Relaxed structures: Ta3NbS8

In Ta3NbS8, every Nb atom was replaced by Sn or W. Each began in the structure of Ta3NbS8, and the atoms and the lattice relaxed within its symmetry.

Ta3NbS8 (Imm2), relaxed in LDA (SIESTA):
{"group": "Imm2", "cell": {"a": 3.263, "b": 22.76, "c": 5.666}, "sites": [["Nb", "2b", 0, 0.5, 0.0042], ["S", "4d", 0, 0.0691, 0.6671], ["S", "4d", 0, 0.1817, 0.3339], ["S", "4d", 0, 0.3182, 0.3342], ["S", "4d", 0, 0.4323, 0.6651], ["Ta", "2a", 0, 0, 0.9939], ["Ta", "4d", 0, 0.25, 0.0006]]}

Ta3SnS8 (Imm2), relaxed in LDA (SIESTA):
{"group": "Imm2", "cell": {"a": 3.346, "b": 22.758, "c": 5.85}, "sites": [["S", "4d", 0, 0.0709, 0.3059], ["S", "4d", 0, 0.183, 0.6685], ["S", "4d", 0, 0.3167, 0.6678], ["S", "4d", 0, 0.4303, 0.3574], ["Sn", "2b", 0, 0.5, 0.0008], ["Ta", "2a", 0, 0, 0.9975], ["Ta", "4d", 0, 0.2503, 0.0012]]}

Ta3WS8 (Imm2), relaxed in LDA (SIESTA):
{"group": "Imm2", "cell": {"a": 3.234, "b": 22.845, "c": 5.615}, "sites": [["S", "4d", 0, 0.0668, 0.3373], ["S", "4d", 0, 0.1817, 0.6658], ["S", "4d", 0, 0.3185, 0.6665], ["S", "4d", 0, 0.4321, 0.3305], ["Ta", "2a", 0, 0, 0.9973], ["Ta", "4d", 0, 0.2499, 0.9997], ["W", "2b", 0, 0.5, 0.0031]]}
